Mn3Fe3Cd2 (P-6m2)

This crystal was built from Mn3Fe3Sn2 (P-6m2; itself made from Mn3Sn by substitution) by replacing Sn by Cd.

Method
The geometry is from PBEsol (GPAW, 550 eV cutoff) under symmetry constraints. Single-point runs followed with r2SCAN (VASP). Values from the machine-learned potential PET-OMat-S and LDA (VASP) follow a separate relaxation.

Computing times, on virtual CPUs of a shared server
Method | k-points | One run
PBEsol (GPAW) | 8×8×9 | 2.3 min on 8 CPUs
LDA (VASP) | 8×8×9 | not given
r2SCAN (VASP) | 8×8×9 | not given
PET-OMat-S | n/a | under 1 s on 1 CPU
One run is the wall time to compute the 8-atom cell from scratch, at fixed geometry with those k-points, plus any analysis of its bands, orbitals and charges, which differs between methods.

The density of states is a broadened average over interpolated bands, and can be 20% or more from the value at the Fermi level itself. The formation energy's elemental references include antiferromagnetic fcc Mn. The spins were started parallel, and another order may lie lower.

Structure
The crystal is hexagonal (P-6m2). Its primitive cell in POSCAR format:
Mn3Fe3Cd2
1.0
5.3453 0 0
-2.6726 4.6291 0
0 0 4.1865
Mn Fe Cd
3 3 2
Direct
0.8585 0.7171 0.5
0.2829 0.1415 0.5
0.8585 0.1415 0.5
0.1497 0.2994 0
0.7006 0.8503 0
0.1497 0.8503 0
0.6667 0.3333 0
0.3333 0.6667 0.5

Properties
Property | PBEsol | PET-OMat-S | r2SCAN | LDA
Formation energy (eV/atom) | 0.369 | 0.337 | n/a | 0.369
Spin moment per atom (μB) | 1.00 | n/a | 2.18 | 0.86
Volume per atom (Å³) | 12.95 | 14.76 | n/a | 12.52
Bulk modulus (GPa) | n/a | 71 | n/a | n/a
Density of states at E_F (states/eV per atom) | 1.26 | n/a | 0.68 | 1.14

It has no band gap in PBEsol, and the states at the Fermi level are mainly Mn d and Fe d.

Stability
At 0 K, PET-OMat-S finds no imaginary vibration in a supercell of 64 atoms. In PBEsol it is unstable against its elements.